Relaxed structures: TaMo2ReS8

Biaxial strain was applied to TaMo2ReS8 in the (010) plane. Positive strain is tensile. Indices refer to the conventional cell of the ordered crystal (Pmm2). On the hexagonal axes of the simpler crystal in which Ta and Re aren't told apart, (010) is of the type {0001}. The atoms and the rest of the lattice relaxed, so that the only stress is the imposed one.

TaMo2ReS8 (Pmm2), -1% biaxial strain in the (010) plane, relaxed in PBE+D3(BJ) (VASP):
{"group": "Pmm2", "cell": {"a": 3.132, "b": 12.148, "c": 5.423}, "sites": [["Mo", "1a", 0, 0, 0.8345], ["Mo", "1c", 0.5, 0, 0.3343], ["Re", "1b", 0, 0.5, 0.1638], ["S", "2g", 0, 0.1293, 0.1679], ["S", "2g", 0, 0.3672, 0.8395], ["S", "2h", 0.5, 0.1293, 0.6676], ["S", "2h", 0.5, 0.3702, 0.3262], ["Ta", "1d", 0.5, 0.5, 0.6649]]}

TaMo2ReS8 (Pmm2), +1% biaxial strain in the (010) plane, relaxed in PBE+D3(BJ) (VASP):
{"group": "Pmm2", "cell": {"a": 3.195, "b": 12.065, "c": 5.533}, "sites": [["Mo", "1a", 0, 0, 0.8344], ["Mo", "1c", 0.5, 0, 0.3342], ["Re", "1b", 0, 0.5, 0.1639], ["S", "2g", 0, 0.1284, 0.1678], ["S", "2g", 0, 0.3682, 0.84], ["S", "2h", 0.5, 0.1285, 0.6674], ["S", "2h", 0.5, 0.3712, 0.3261], ["Ta", "1d", 0.5, 0.5, 0.665]]}

TaMo2ReS8 (Pmm2), +2% biaxial strain in the (010) plane, relaxed in PBE+D3(BJ) (VASP):
{"group": "Pmm2", "cell": {"a": 3.227, "b": 12.024, "c": 5.588}, "sites": [["Mo", "1a", 0, 0, 0.8342], ["Mo", "1c", 0.5, 0, 0.334], ["Re", "1b", 0, 0.5, 0.164], ["S", "2g", 0, 0.1281, 0.1677], ["S", "2g", 0, 0.3687, 0.8403], ["S", "2h", 0.5, 0.1281, 0.6673], ["S", "2h", 0.5, 0.3717, 0.3261], ["Ta", "1d", 0.5, 0.5, 0.6651]]}

TaMo2ReS8 (Pmm2), +2% biaxial strain in the (010) plane, other dimensions held, relaxed in PBE+D3(BJ) (VASP):
{"group": "Pmm2", "cell": {"a": 3.227, "b": 12.106, "c": 5.588}, "sites": [["Mo", "1a", 0, 0, 0.8342], ["Mo", "1c", 0.5, 0, 0.334], ["Re", "1b", 0, 0.5, 0.1641], ["S", "2g", 0, 0.1273, 0.1676], ["S", "2g", 0, 0.3695, 0.8403], ["S", "2h", 0.5, 0.1273, 0.6672], ["S", "2h", 0.5, 0.3726, 0.3262], ["Ta", "1d", 0.5, 0.5, 0.6652]]}
